Relaxed structures: Sc2Te3

Films of Sc2Te3 with (010) faces were cut to different thicknesses. Each has the bulk's composition, and bare surfaces. The in-plane lattice was held at the bulk's, and all atoms relaxed.

Sc2Te3 (C2/c), relaxed in HSE06 (VASP):
{"group": "C2/c", "cell": {"a": 7.24, "b": 12.396, "c": 7.112, "beta": 109.45}, "sites": [["Sc", "4e", 0, 0.249, 0.75], ["Sc", "4e", 0, 0.4129, 0.25], ["Te", "4d", 0.25, 0.25, 0.5], ["Te", "8f", 0.2427, 0.4151, 0.9998]]}

Sc2Te3 (C2/c), relaxed in PBEsol (Quantum ESPRESSO):
{"group": "C2/c", "cell": {"a": 7.097, "b": 12.223, "c": 6.999, "beta": 109.47}, "sites": [["Sc", "4e", 0, 0.2522, 0.75], ["Sc", "4e", 0, 0.4152, 0.25], ["Te", "4d", 0.25, 0.25, 0.5], ["Te", "8f", 0.2478, 0.0824, 0.9983]]}

The (010) surface of Sc2Te3 (C2/c), 6.1 Å film, relaxed in HSE06 (VASP):
10
Lattice="7.1124 -0.0036 0 -2.4076 6.828 0 0 0 17.0994" pbc="T T F"
Te 2.81 1.817 6.45
Te -1.661 5.009 6.45
Sc 0.574 3.413 6.804
Sc 1.778 -0.001 8.537
Te -0.602 1.707 8.55
Te 1.75 5.119 8.55
Sc 4.131 3.411 8.562
Sc 5.334 -0.003 10.295
Te 3.099 1.593 10.649
Te 5.162 5.229 10.649

The (010) surface of Sc2Te3 (C2/c), 6.1 Å film, relaxed in PBEsol (Quantum ESPRESSO):
10
Lattice="6.9986 -0.0002 0 -2.3659 6.6906 0 0 0 17.0994" pbc="T T F"
Te 2.796 1.758 6.452
Te -1.662 4.932 6.452
Sc 0.567 3.345 6.779
Sc 1.75 0 8.54
Te -0.591 1.673 8.55
Te 1.725 5.018 8.55
Sc 4.066 3.345 8.56
Sc 5.249 0 10.32
Te 3.02 1.587 10.647
Te 5.112 5.104 10.647

The (010) surface of Sc2Te3 (C2/c), 6.1 Å film, relaxed in r2SCAN (VASP):
10
Lattice="7.1427 -0.0092 0 -2.4232 6.8423 0 0 0 17.0994" pbc="T T F"
Te 2.818 1.818 6.444
Te -1.67 5.019 6.444
Sc 0.574 3.419 6.8
Sc 1.786 -0.002 8.538
Te -0.606 1.711 8.55
Te 1.754 5.127 8.55
Sc 4.145 3.414 8.562
Sc 5.357 -0.007 10.3
Te 3.113 1.594 10.656
Te 5.177 5.235 10.656

The (010) surface of Sc2Te3 (C2/c), 12.2 Å film, relaxed in HSE06 (VASP):
20
Lattice="7.1124 -0.0036 0 -2.4076 6.828 0 0 0 23.2134" pbc="T T F"
Te 2.769 1.841 6.323
Te -1.621 4.985 6.323
Sc 0.574 3.413 6.988
Sc 4.131 3.411 8.332
Sc 1.778 -0.001 8.355
Te 6.392 1.566 8.518
Te 1.869 5.257 8.518
Te 2.98 1.673 10.475
Te 5.281 5.149 10.475
Sc 5.334 -0.003 10.729
Sc 1.778 -0.001 12.484
Te -0.576 1.675 12.738
Te 1.724 5.151 12.738
Te 2.836 1.568 14.695
Te -1.687 5.258 14.695
Sc 5.334 -0.003 14.858
Sc 0.574 3.413 14.881
Sc 4.131 3.411 16.225
Te 6.325 1.84 16.89
Te 1.936 4.983 16.89

The (010) surface of Sc2Te3 (C2/c), 12.2 Å film, relaxed in PBEsol (Quantum ESPRESSO):
20
Lattice="6.9986 -0.0002 0 -2.3659 6.6906 0 0 0 23.2134" pbc="T T F"
Te 2.754 1.772 6.366
Te -1.621 4.919 6.366
Sc 0.567 3.345 6.988
Sc 1.75 0 8.418
Sc 4.066 3.345 8.367
Te 6.3 1.536 8.56
Te 1.832 5.154 8.56
Te 2.923 1.697 10.517
Te 5.209 4.993 10.517
Sc 5.249 0 10.757
Sc 1.75 0 12.457
Te -0.577 1.697 12.697
Te 1.71 4.994 12.697
Te 2.8 1.536 14.653
Te -1.667 5.154 14.653
Sc 5.249 0 14.795
Sc 0.567 3.345 14.846
Sc 4.066 3.345 16.225
Te 6.254 1.772 16.847
Te 1.878 4.919 16.847

The (010) surface of Sc2Te3 (C2/c), 12.2 Å film, relaxed in r2SCAN (VASP):
20
Lattice="7.1427 -0.0092 0 -2.4232 6.8423 0 0 0 23.2134" pbc="T T F"
Te 2.783 1.843 6.308
Te -1.635 4.995 6.308
Sc 0.574 3.419 6.955
Sc 1.786 -0.002 8.344
Sc 4.145 3.414 8.332
Te 6.431 1.577 8.517
Te 1.859 5.251 8.517
Te 2.994 1.675 10.478
Te 5.297 5.154 10.478
Sc 5.357 -0.007 10.724
Sc 1.786 -0.002 12.49
Te -0.578 1.679 12.735
Te 1.726 5.158 12.735
Te 2.86 1.582 14.697
Te -1.712 5.256 14.697
Sc 5.357 -0.007 14.869
Sc 0.574 3.419 14.882
Sc 4.145 3.414 16.258
Te 6.354 1.838 16.905
Te 1.937 4.99 16.905

The (010) surface of Sc2Te3 (C2/c), 18.3 Å film, relaxed in HSE06 (VASP):
30
Lattice="7.1124 -0.0036 0 -2.4076 6.828 0 0 0 29.3274" pbc="T T F"
Te 2.783 1.845 6.296
Te -1.634 4.981 6.296
Sc 0.574 3.413 6.915
Sc 1.778 -0.001 8.321
Sc 4.131 3.411 8.334
Te 6.397 1.573 8.45
Te 1.864 5.25 8.45
Te 2.968 1.646 10.455
Te -1.82 5.18 10.455
Sc 5.334 -0.003 10.61
Sc 1.778 -0.001 12.592
Te -0.573 1.689 12.622
Te 1.722 5.137 12.622
Sc 5.334 -0.003 14.651
Te 2.954 1.705 14.664
Sc 0.574 3.413 14.677
Te -1.806 5.121 14.664
Te 6.482 1.721 16.705
Sc 4.131 3.411 16.736
Te 1.779 5.101 16.705
Sc 0.574 3.413 18.717
Te 2.94 1.764 18.872
Te 5.321 5.058 18.872
Te -0.488 1.838 20.877
Te 1.637 4.988 20.877
Sc 1.778 -0.001 20.993
Sc 4.131 3.411 21.007
Sc 5.334 -0.003 22.412
Te 3.126 1.565 23.031
Te 5.135 5.257 23.031

The (010) surface of Sc2Te3 (C2/c), 18.3 Å film, relaxed in PBEsol (Quantum ESPRESSO):
30
Lattice="6.9986 -0.0002 0 -2.3659 6.6906 0 0 0 29.3274" pbc="T T F"
Te 2.768 1.775 6.379
Te -1.635 4.915 6.379
Sc 0.567 3.345 6.95
Sc 1.75 0 8.426
Sc 4.066 3.345 8.409
Te 6.307 1.546 8.536
Te 1.825 5.144 8.536
Te 2.909 1.667 10.537
Te -1.776 5.023 10.537
Sc 5.249 0 10.682
Sc 1.75 0 12.601
Te -0.573 1.718 12.621
Te 1.706 4.973 12.621
Sc 5.249 0 14.613
Te 2.908 1.673 14.664
Sc 0.567 3.345 14.714
Te -1.774 5.018 14.664
Te 6.389 1.627 16.707
Sc 4.066 3.345 16.726
Te 1.743 5.063 16.707
Sc 0.567 3.345 18.645
Te 2.906 1.678 18.79
Te -1.773 5.012 18.79
Te -0.491 1.799 20.791
Te 1.625 4.892 20.791
Sc 1.75 0 20.918
Sc 4.066 3.345 20.902
Sc 5.249 0 22.377
Te 3.047 1.57 22.948
Te 5.085 5.12 22.948

The (010) surface of Sc2Te3 (C2/c), 18.3 Å film, relaxed in r2SCAN (VASP):
30
Lattice="7.1427 -0.0092 0 -2.4232 6.8423 0 0 0 29.3274" pbc="T T F"
Te 2.794 1.843 6.262
Te -1.646 4.994 6.262
Sc 0.574 3.419 6.863
Sc 1.786 -0.002 8.296
Sc 4.145 3.414 8.307
Te 6.436 1.585 8.433
Te 1.855 5.244 8.433
Te 2.983 1.65 10.439
Te -1.835 5.188 10.439
Sc 5.357 -0.007 10.587
Sc 1.786 -0.002 12.581
Te -0.577 1.691 12.611
Te 1.725 5.147 12.611
Sc 5.357 -0.007 14.656
Te 2.966 1.706 14.664
Sc 0.574 3.419 14.672
Te -1.817 5.132 14.664
Te 6.508 1.721 16.716
Sc 4.145 3.414 16.746
Te 1.782 5.107 16.716
Sc 0.574 3.419 18.741
Te 2.948 1.762 18.889
Te 5.343 5.067 18.889
Te -0.505 1.827 20.894
Te 1.653 5.011 20.894
Sc 1.786 -0.002 21.021
Sc 4.145 3.414 21.031
Sc 5.357 -0.007 22.464
Te 3.137 1.569 23.066
Te 5.154 5.26 23.066
